Crystal record: CaSnH4 (P-6m2)

CaSnH4 was built from SrPbH4 (P-6m2; itself made from SrH2 by substitution) by replacing Sr by Ca, then replacing Pb by Sn.

Structure relaxed by LDA in the program GPAW. Relaxed separately: the machine-learned potential PET-MAD-S 1.6.

Computing times, on virtual CPUs of a shared server
Method | k-points | One run
LDA (GPAW) | 12×12×8 | 94 s on 2 CPUs
PET-MAD-S 1.6 | n/a | under 1 s on 1 CPU
One run is the wall time to compute the 6-atom cell from scratch, at fixed geometry with those k-points, plus any analysis of its bands, orbitals and charges, which differs between methods.

A machine-learned potential finds that this structure, once disturbed, distorts and gains at least 89 meV per atom. The density of states is a broadened average over interpolated bands, and can be 20% or more from the value at the Fermi level itself.

Method | Formation energy (eV/atom) | Volume per atom (Å³) | Density of states at E_F (states/eV per atom)
LDA | −0.161 | 10.17 | 0.09
PET-MAD-S 1.6 | 0.069 | 11.10 | n/a

It has no band gap in LDA.

At 0 K, PET-MAD-S 1.6 finds it unstable, with imaginary vibration at the zone centre (down to 393i cm⁻¹).

data_CaSnH4
_symmetry_space_group_name_H-M 'P-6m2'
_symmetry_Int_Tables_number 187
_cell_length_a 3.777
_cell_length_b 3.777
_cell_length_c 4.94
_cell_angle_alpha 90
_cell_angle_beta 90
_cell_angle_gamma 120
loop_
_atom_site_label
_atom_site_fract_x
_atom_site_fract_y
_atom_site_fract_z
H1 0.6667 0.3333 0
H2 0.3333 0.6667 0.5
H3 0 0 0.2525
Ca1 0.6667 0.3333 0.5
Sn1 0.3333 0.6667 0